Relaxed structures: TiSnO4

In TiSnO4, every Ti atom was replaced by Zr, Mo or Hf. Each began in the structure of TiSnO4, and the atoms and the lattice relaxed within its symmetry.

ZrSnO4 (Pmn21), relaxed in PBEsol (VASP):
{"group": "Pmn2_1", "cell": {"a": 3.226, "b": 9.637, "c": 4.822}, "sites": [["O", "2a", 0, 0.0302, 0.3065], ["O", "2a", 0, 0.2246, 0.6973], ["O", "2a", 0, 0.5251, 0.3074], ["O", "2a", 0, 0.7203, 0.6911], ["Sn", "2a", 0, 0.3773, 0.9977], ["Zr", "2a", 0, 0.8733, 0]]}

ZrSnO4 (Pmn21), held on the lattice of TiSnO4, relaxed in PBEsol (VASP):
{"group": "Pmn2_1", "cell": {"a": 3.077, "b": 9.392, "c": 4.685}, "sites": [["O", "2a", 0, 0.0146, 0.3317], ["O", "2a", 0, 0.2446, 0.6642], ["O", "2a", 0, 0.5028, 0.3491], ["O", "2a", 0, 0.7378, 0.6558], ["Sn", "2a", 0, 0.3785, 0.9982], ["Zr", "2a", 0, 0.8722, 0.0009]]}
